Relaxed structures: Sc2TiB6

In Sc2TiB6, one Sc atom in 12 was replaced by Zr, Lu or Hf. All runs used one cell of 54 atoms, in which the atoms and the lattice relaxed.

Sc2TiB6 (P-31m), relaxed in r2SCAN:
{"group": "P-31m", "cell": {"a": 5.375, "c": 3.42}, "sites": [["B", "6k", 0, 0.3283, 0.5003], ["Sc", "2c", "1/3", "2/3", 0], ["Ti", "1a", 0, 0, 0]]}

Sc2TiB6 (P-31m), relaxed in PBEsol:
{"group": "P-31m", "cell": {"a": 5.353, "c": 3.375}, "sites": [["B", "6k", 0, 0.3285, 0.5003], ["Sc", "2c", "1/3", "2/3", 0], ["Ti", "1a", 0, 0, 0]]}

Sc2TiB6 (P-31m), relaxed in r2SCAN+SOC:
{"group": "P-31m", "cell": {"a": 5.374, "c": 3.42}, "sites": [["B", "6k", 0, 0.3283, 0.5003], ["Sc", "2c", "1/3", "2/3", 0], ["Ti", "1a", 0, 0, 0]]}

Sc2TiB6 (P-31m), relaxed in HSE06:
{"group": "P-31m", "cell": {"a": 5.363, "c": 3.397}, "sites": [["B", "6k", 0, 0.328, 0.5004], ["Sc", "2c", "1/3", "2/3", 0], ["Ti", "1a", 0, 0, 0]]}

Sc2TiB6 (P-31m), relaxed in HSEsol:
{"group": "P-31m", "cell": {"a": 5.342, "c": 3.37}, "sites": [["B", "6k", 0, 0.3281, 0.5004], ["Sc", "2c", "1/3", "2/3", 0], ["Ti", "1a", 0, 0, 0]]}

Zr substituting for Sc in Sc2TiB6 (P-31m), 1 in 12, relaxed in r2SCAN:
{"group": "R32", "cell": {"a": 9.313, "c": 20.544}, "sites": [["B", "18f", 0.1089, 0.5568, 0.0829], ["B", "18f", 0.1089, 0.5568, 0.2503], ["B", "18f", 0.1093, 0.8859, 0.2499], ["B", "18f", 0.1094, 0.8855, 0.75], ["B", "18f", 0.1094, 0.8859, 0.0833], ["B", "18f", 0.1094, 0.5572, 0.5834], ["Sc", "3a", 0, 0, 0], ["Sc", "6c", 0, 0, 0.1667], ["Sc", "6c", 0, 0, 0.3336], ["Sc", "9d", 0, 0.3331, 0], ["Sc", "9e", 0, 0.3336, 0.5], ["Ti", "9d", 0, 0.6667, 0], ["Ti", "9e", 0, 0.6672, 0.5], ["Zr", "3b", 0, 0, 0.5]]}

Zr substituting for Sc in Sc2TiB6 (P-31m), 1 in 12, relaxed in PBEsol:
{"group": "R32", "cell": {"a": 9.276, "c": 20.273}, "sites": [["B", "18f", 0.1089, 0.5567, 0.0829], ["B", "18f", 0.109, 0.5567, 0.2503], ["B", "18f", 0.1094, 0.886, 0.2499], ["B", "18f", 0.1095, 0.8857, 0.75], ["B", "18f", 0.1095, 0.8861, 0.0833], ["B", "18f", 0.1095, 0.5572, 0.5833], ["Sc", "3a", 0, 0, 0], ["Sc", "6c", 0, 0, 0.1667], ["Sc", "6c", 0, 0, 0.3335], ["Sc", "9d", 0, 0.3331, 0], ["Sc", "9e", 0, 0.3336, 0.5], ["Ti", "9d", 0, 0.6667, 0], ["Ti", "9e", 0, 0.667, 0.5], ["Zr", "3b", 0, 0, 0.5]]}

Zr substituting for Sc in Sc2TiB6 (P-31m), 1 in 12, relaxed in r2SCAN+SOC:
{"group": "R32", "cell": {"a": 9.313, "c": 20.545}, "sites": [["B", "18f", 0.1089, 0.5568, 0.0829], ["B", "18f", 0.1089, 0.5568, 0.2503], ["B", "18f", 0.1094, 0.8859, 0.2499], ["B", "18f", 0.1094, 0.8855, 0.75], ["B", "18f", 0.1094, 0.8859, 0.0833], ["B", "18f", 0.1094, 0.5572, 0.5834], ["Sc", "3a", 0, 0, 0], ["Sc", "6c", 0, 0, 0.1667], ["Sc", "6c", 0, 0, 0.3335], ["Sc", "9d", 0, 0.3331, 0], ["Sc", "9e", 0, 0.3336, 0.5], ["Ti", "9d", 0, 0.6667, 0], ["Ti", "9e", 0, 0.6672, 0.5], ["Zr", "3b", 0, 0, 0.5]]}

Zr substituting for Sc in Sc2TiB6 (P-31m), 1 in 12, relaxed in HSE06:
{"group": "R32", "cell": {"a": 9.292, "c": 20.407}, "sites": [["B", "18f", 0.1089, 0.5569, 0.0829], ["B", "18f", 0.109, 0.5569, 0.2502], ["B", "18f", 0.1092, 0.8857, 0.2499], ["B", "18f", 0.1093, 0.5573, 0.5833], ["B", "18f", 0.1093, 0.8854, 0.75], ["B", "18f", 0.1093, 0.8857, 0.0833], ["Sc", "3a", 0, 0, 0], ["Sc", "6c", 0, 0, 0.1668], ["Sc", "6c", 0, 0, 0.3336], ["Sc", "9d", 0, 0.3331, 0], ["Sc", "9e", 0, 0.3336, 0.5], ["Ti", "9d", 0, 0.6667, 0], ["Ti", "9e", 0, 0.6673, 0.5], ["Zr", "3b", 0, 0, 0.5]]}

Zr substituting for Sc in Sc2TiB6 (P-31m), 1 in 12, relaxed in HSEsol:
{"group": "R32", "cell": {"a": 9.257, "c": 20.245}, "sites": [["B", "18f", 0.1089, 0.5569, 0.0829], ["B", "18f", 0.109, 0.5569, 0.2503], ["B", "18f", 0.1093, 0.8857, 0.2499], ["B", "18f", 0.1093, 0.5573, 0.5833], ["B", "18f", 0.1093, 0.8854, 0.75], ["B", "18f", 0.1094, 0.8858, 0.0833], ["Sc", "3a", 0, 0, 0], ["Sc", "6c", 0, 0, 0.1668], ["Sc", "6c", 0, 0, 0.3336], ["Sc", "9d", 0, 0.3331, 0], ["Sc", "9e", 0, 0.3336, 0.5], ["Ti", "9d", 0, 0.6667, 0], ["Ti", "9e", 0, 0.6672, 0.5], ["Zr", "3b", 0, 0, 0.5]]}

Lu substituting for Sc in Sc2TiB6 (P-31m), 1 in 12, relaxed in r2SCAN:
{"group": "R32", "cell": {"a": 9.325, "c": 20.582}, "sites": [["B", "18f", 0.108, 0.5568, 0.2508], ["B", "18f", 0.108, 0.5568, 0.0824], ["B", "18f", 0.1092, 0.8858, 0.0832], ["B", "18f", 0.1092, 0.8857, 0.2501], ["B", "18f", 0.1094, 0.8857, 0.9167], ["B", "18f", 0.1095, 0.8856, 0.7499], ["Lu", "3b", 0, 0, 0.5], ["Sc", "3a", 0, 0, 0], ["Sc", "6c", 0, 0, 0.1667], ["Sc", "6c", 0, 0, 0.3332], ["Sc", "9d", 0, 0.333, 0], ["Sc", "9e", 0, 0.334, 0.5], ["Ti", "9d", 0, 0.6669, 0], ["Ti", "9e", 0, 0.6659, 0.5]]}

Lu substituting for Sc in Sc2TiB6 (P-31m), 1 in 12, relaxed in PBEsol:
{"group": "R32", "cell": {"a": 9.287, "c": 20.312}, "sites": [["B", "18f", 0.1082, 0.5567, 0.2508], ["B", "18f", 0.1082, 0.5568, 0.0824], ["B", "18f", 0.1093, 0.8859, 0.0832], ["B", "18f", 0.1093, 0.8858, 0.2501], ["B", "18f", 0.1095, 0.8858, 0.9167], ["B", "18f", 0.1095, 0.5571, 0.4166], ["Lu", "3b", 0, 0, 0.5], ["Sc", "3a", 0, 0, 0], ["Sc", "6c", 0, 0, 0.1667], ["Sc", "6c", 0, 0, 0.3332], ["Sc", "9d", 0, 0.333, 0], ["Sc", "9e", 0, 0.3339, 0.5], ["Ti", "9d", 0, 0.6669, 0], ["Ti", "9e", 0, 0.6659, 0.5]]}

Lu substituting for Sc in Sc2TiB6 (P-31m), 1 in 12, relaxed in r2SCAN+SOC:
{"group": "R32", "cell": {"a": 9.324, "c": 20.579}, "sites": [["B", "18f", 0.1081, 0.5568, 0.2507], ["B", "18f", 0.1081, 0.5568, 0.0825], ["B", "18f", 0.1092, 0.8858, 0.0832], ["B", "18f", 0.1092, 0.8857, 0.2501], ["B", "18f", 0.1094, 0.8857, 0.9167], ["B", "18f", 0.1095, 0.8856, 0.7499], ["Lu", "3b", 0, 0, 0.5], ["Sc", "3a", 0, 0, 0], ["Sc", "6c", 0, 0, 0.1667], ["Sc", "6c", 0, 0, 0.3332], ["Sc", "9d", 0, 0.333, 0], ["Sc", "9e", 0, 0.3339, 0.5], ["Ti", "9d", 0, 0.6669, 0], ["Ti", "9e", 0, 0.6659, 0.5]]}

Lu substituting for Sc in Sc2TiB6 (P-31m), 1 in 12, relaxed in HSE06:
{"group": "R32", "cell": {"a": 9.306, "c": 20.459}, "sites": [["B", "18f", 0.1078, 0.5569, 0.2509], ["B", "18f", 0.1078, 0.5569, 0.0822], ["B", "18f", 0.1091, 0.8856, 0.0831], ["B", "18f", 0.1091, 0.8855, 0.2501], ["B", "18f", 0.1094, 0.8855, 0.9167], ["B", "18f", 0.1094, 0.5573, 0.4166], ["Lu", "3b", 0, 0, 0.5], ["Sc", "3a", 0, 0, 0], ["Sc", "6c", 0, 0, 0.1667], ["Sc", "6c", 0, 0, 0.3332], ["Sc", "9d", 0, 0.3329, 0], ["Sc", "9e", 0, 0.334, 0.5], ["Ti", "9d", 0, 0.667, 0], ["Ti", "9e", 0, 0.6657, 0.5]]}

Lu substituting for Sc in Sc2TiB6 (P-31m), 1 in 12, relaxed in HSEsol:
{"group": "R32", "cell": {"a": 9.27, "c": 20.294}, "sites": [["B", "18f", 0.1079, 0.5568, 0.2509], ["B", "18f", 0.1079, 0.5569, 0.0822], ["B", "18f", 0.1091, 0.8856, 0.0831], ["B", "18f", 0.1091, 0.8855, 0.25], ["B", "18f", 0.1094, 0.8856, 0.9167], ["B", "18f", 0.1094, 0.5572, 0.4166], ["Lu", "3b", 0, 0, 0.5], ["Sc", "3a", 0, 0, 0], ["Sc", "6c", 0, 0, 0.1667], ["Sc", "6c", 0, 0, 0.3332], ["Sc", "9d", 0, 0.3329, 0], ["Sc", "9e", 0, 0.334, 0.5], ["Ti", "9d", 0, 0.667, 0], ["Ti", "9e", 0, 0.6658, 0.5]]}

Hf substituting for Sc in Sc2TiB6 (P-31m), 1 in 12, relaxed in r2SCAN:
{"group": "R32", "cell": {"a": 9.307, "c": 20.513}, "sites": [["B", "18f", 0.1093, 0.8855, 0.75], ["B", "18f", 0.1094, 0.5573, 0.5833], ["B", "18f", 0.1094, 0.5569, 0.0834], ["B", "18f", 0.1094, 0.8859, 0.2498], ["B", "18f", 0.1095, 0.5569, 0.2498], ["B", "18f", 0.1095, 0.8859, 0.0833], ["Hf", "3b", 0, 0, 0.5], ["Sc", "3a", 0, 0, 0], ["Sc", "6c", 0, 0, 0.1667], ["Sc", "6c", 0, 0, 0.3335], ["Sc", "9d", 0, 0.3332, 0], ["Sc", "9e", 0, 0.3337, 0.5], ["Ti", "9d", 0, 0.6666, 0], ["Ti", "9e", 0, 0.6674, 0.5]]}

Hf substituting for Sc in Sc2TiB6 (P-31m), 1 in 12, relaxed in PBEsol:
{"group": "R32", "cell": {"a": 9.271, "c": 20.246}, "sites": [["B", "18f", 0.1094, 0.5568, 0.0833], ["B", "18f", 0.1094, 0.8856, 0.75], ["B", "18f", 0.1094, 0.5568, 0.2499], ["B", "18f", 0.1095, 0.5572, 0.5833], ["B", "18f", 0.1095, 0.886, 0.2499], ["B", "18f", 0.1096, 0.886, 0.0833], ["Hf", "3b", 0, 0, 0.5], ["Sc", "3a", 0, 0, 0], ["Sc", "6c", 0, 0, 0.1667], ["Sc", "6c", 0, 0, 0.3334], ["Sc", "9d", 0, 0.3332, 0], ["Sc", "9e", 0, 0.3337, 0.5], ["Ti", "9d", 0, 0.6666, 0], ["Ti", "9e", 0, 0.6672, 0.5]]}

Hf substituting for Sc in Sc2TiB6 (P-31m), 1 in 12, relaxed in r2SCAN+SOC:
{"group": "R32", "cell": {"a": 9.307, "c": 20.512}, "sites": [["B", "18f", 0.1093, 0.8855, 0.75], ["B", "18f", 0.1094, 0.5573, 0.5833], ["B", "18f", 0.1094, 0.5569, 0.0834], ["B", "18f", 0.1095, 0.8858, 0.2498], ["B", "18f", 0.1095, 0.5569, 0.2498], ["B", "18f", 0.1095, 0.8858, 0.0833], ["Hf", "3b", 0, 0, 0.5], ["Sc", "3a", 0, 0, 0], ["Sc", "6c", 0, 0, 0.1667], ["Sc", "6c", 0, 0, 0.3335], ["Sc", "9d", 0, 0.3332, 0], ["Sc", "9e", 0, 0.3337, 0.5], ["Ti", "9d", 0, 0.6666, 0], ["Ti", "9e", 0, 0.6674, 0.5]]}

Hf substituting for Sc in Sc2TiB6 (P-31m), 1 in 12, relaxed in HSE06:
{"group": "R32", "cell": {"a": 9.288, "c": 20.385}, "sites": [["B", "18f", 0.1093, 0.8853, 0.75], ["B", "18f", 0.1093, 0.5573, 0.5833], ["B", "18f", 0.1093, 0.557, 0.0833], ["B", "18f", 0.1093, 0.8857, 0.2498], ["B", "18f", 0.1094, 0.557, 0.2499], ["B", "18f", 0.1094, 0.8857, 0.0833], ["Hf", "3b", 0, 0, 0.5], ["Sc", "3a", 0, 0, 0], ["Sc", "6c", 0, 0, 0.1667], ["Sc", "6c", 0, 0, 0.3335], ["Sc", "9d", 0, 0.3332, 0], ["Sc", "9e", 0, 0.3336, 0.5], ["Ti", "9d", 0, 0.6666, 0], ["Ti", "9e", 0, 0.6674, 0.5]]}

Hf substituting for Sc in Sc2TiB6 (P-31m), 1 in 12, relaxed in HSEsol:
{"group": "R32", "cell": {"a": 9.252, "c": 20.221}, "sites": [["B", "18f", 0.1093, 0.5573, 0.5833], ["B", "18f", 0.1093, 0.8854, 0.75], ["B", "18f", 0.1093, 0.557, 0.0832], ["B", "18f", 0.1094, 0.8857, 0.2498], ["B", "18f", 0.1094, 0.557, 0.2499], ["B", "18f", 0.1094, 0.8857, 0.0833], ["Hf", "3b", 0, 0, 0.5], ["Sc", "3a", 0, 0, 0], ["Sc", "6c", 0, 0, 0.1667], ["Sc", "6c", 0, 0, 0.3335], ["Sc", "9d", 0, 0.3332, 0], ["Sc", "9e", 0, 0.3336, 0.5], ["Ti", "9d", 0, 0.6666, 0], ["Ti", "9e", 0, 0.6674, 0.5]]}
